Crystal record: RbAgBrI (R3m)

RbAgBrI was built from NaAgBrI (R3m; itself made from AgBr by substitution) by replacing Na by Rb.

PBE: plane-wave DFT (GPAW), gave the structure
PBE0@PBE: hybrid DFT (GPAW), at the PBE geometry
MACE-MPA-0: machine-learned potential, relaxed for itself
MS2: meta-GGA DFT (VASP), at the PBE geometry

Computing times, on virtual CPUs of a shared server
Method | k-points | One run
PBE (GPAW) | 8×8×8 | 3.2 min on 2 CPUs
MS2 (VASP) | 8×8×8 | not given
PBE0@PBE (GPAW) | 5×5×5 | 13 min on 2 CPUs
MACE-MPA-0 | n/a | under 1 s on 1 CPU
One run is the wall time to compute the 4-atom cell from scratch, at fixed geometry with those k-points, plus any analysis of its bands, orbitals and charges, which differs between methods.

A machine-learned potential finds that this structure, once disturbed, distorts and gains at least 59 meV per atom. Spin-orbit coupling is left out of the properties listed below, though the crystal holds I. The formation energy's elemental references include the Br2 molecule and the I2 molecule.

The crystal is trigonal (R3m). Its primitive cell in POSCAR format:
RbAgBrI
1.0
4.6789 0 0
-2.3394 -4.052 0
0 2.7014 -7.6192
Rb Br Ag I
1 1 1 1
Direct
0.4926 0.9853 0.4779
0.7388 0.4776 0.2164
0.9963 0.9926 0.9889
0.2723 0.5446 0.8168

Rb has 3 Br at 3.36 and 3 I at 3.74 Å; Ag has 3 Br at 3.21 and 3 I at 3.00 Å.

Property | Method and value
Band gap (eV) | PBE gives 2.10, PBE0@PBE gives 3.99, MS2 gives 2.49
Formation energy (eV/atom) | PBE gives −0.993, MACE-MPA-0 gives −1.034
Volume per atom (Å³) | PBE gives 36.11, MACE-MPA-0 gives 35.82
Harmonic-mean electron mass (m_e) | PBE gives 0.283
Harmonic-mean hole mass (m_e) | PBE gives 0.89

In PBE the gap is indirect; the valence edge is mainly Ag d and I p; the conduction edge is mainly Ag s and I s.

At 0 K, MACE-MPA-0 finds it unstable against strain.